Crystal record: Sn3SiGe (Pm)

Sn3SiGe was built from Sn3Ge2 (R3m; itself made from Sn by substitution) by replacing 50% of the Ge by Si in an ordered pattern.

Method
Structure relaxed by r2SCAN in the program VASP. Relaxed separately: the machine-learned potential PET-OMat-S.

Computing times, on virtual CPUs of a shared server
Method | k-points | One run
r2SCAN (VASP) | 5×3×1 | not given
r2SCAN (GPAW) | 5×3×1 | 20 min on 8 CPUs
SCAN (VASP) | 5×3×1 | not given
PET-OMat-S | n/a | under 1 s on 1 CPU
One run is the wall time to compute the 20-atom cell from scratch, at fixed geometry with those k-points, plus any analysis of its bands, orbitals and charges, which differs between methods.

Structure
The crystal is monoclinic (Pm). Its primitive cell in POSCAR format:
Sn3SiGe
1.0
-2.1918 3.7962 0
-6.5363 -3.7737 0.0117
2.1549 1.2441 17.8018
Ge Si Sn
4 4 12
Direct
0 0.9511 0.8525
0.5 0.6448 0.4369
0 0.1011 0.3023
0 0.7025 0.1083
0.5 0.4514 0.854
0 0.1457 0.437
0.5 0.5997 0.302
0.5 0.2032 0.1076
0.5 0.798 0.9008
0 0.3032 0.9007
0 0.9018 0.7045
0.5 0.4033 0.7083
0.5 0.0496 0.642
0 0.5457 0.6431
0 0.4905 0.4844
0.5 0.9984 0.4832
0 0.7485 0.2568
0.5 0.2544 0.2543
0 0.3504 0.0605
0.5 0.8566 0.0607

Properties
Property | r2SCAN | PET-OMat-S
Formation energy (eV/atom) | 0.096 | 0.089
Volume per atom (Å³) | 29.45 | 30.48
Bulk modulus (GPa) | n/a | 44

It has no band gap in r2SCAN. The tight-binding model GFN1-xTB has no result, as it relaxes the crystal to another structure.

Stability
At 0 K, PET-OMat-S finds no imaginary vibration in a supercell of 40 atoms. In r2SCAN it is unstable against its elements.